Orthorhombic Ti2V2Si3Hf from first principles

This crystal was built from Ti2V2Si3Ge (Pm; itself made from TiSi by substitution) by replacing Ge by Hf.

Method
Structure relaxed by r2SCAN in the program VASP. Relaxed separately: PBEsol (GPAW), the machine-learned potential PET-OMat-S and PBE (VASP).

Computing times, on virtual CPUs of a shared server
Method | k-points | One run
r2SCAN (VASP) | 8×11×5 | not given
r2SCAN (GPAW) | 8×11×5 | 5.2 min on 8 CPUs
PBEsol (GPAW) | 8×11×5 | 2.8 min on 6 CPUs
PBE (VASP) | 8×11×5 | not given
r2SCAN+rVV10 (VASP) | 8×11×5 | not given
PET-OMat-S | n/a | under 1 s on 1 CPU
One run is the wall time to compute the 8-atom cell from scratch, at fixed geometry with those k-points, plus any analysis of its bands, orbitals and charges, which differs between methods.

The cell's proportions changed by 50% as it relaxed. The density of states is a broadened average over interpolated bands, and can be 20% or more from the value at the Fermi level itself.

Structure
data_Ti2V2Si3Hf
_symmetry_space_group_name_H-M 'Pmmm'
_symmetry_Int_Tables_number 47
_cell_length_a 3.527
_cell_length_b 4.197
_cell_length_c 7.982
_cell_angle_alpha 90
_cell_angle_beta 90
_cell_angle_gamma 90
loop_
_atom_site_label
_atom_site_fract_x
_atom_site_fract_y
_atom_site_fract_z
Si1 0 0 0
Si2 0 0 0.5
Si3 0.5 0.5 0
Ti1 0.5 0 0.2322
V1 0 0.5 0.2232
Hf1 0.5 0.5 0.5

Properties
Property | r2SCAN | PBEsol | PET-OMat-S | PBE
Formation energy (eV/atom) | −0.399 | −0.438 | −0.392 | −0.382
Volume per atom (Å³) | 14.77 | 14.54 | 14.89 | 14.96
Bulk modulus (GPa) | n/a | n/a | 146 | n/a
Density of states at E_F (states/eV per atom) | 0.69 | 0.77 | n/a | 0.78

It has no band gap in r2SCAN, and the states at the Fermi level are mainly V d and Ti d.

Stability
At 0 K, PET-OMat-S finds no imaginary vibration in a supercell of 32 atoms.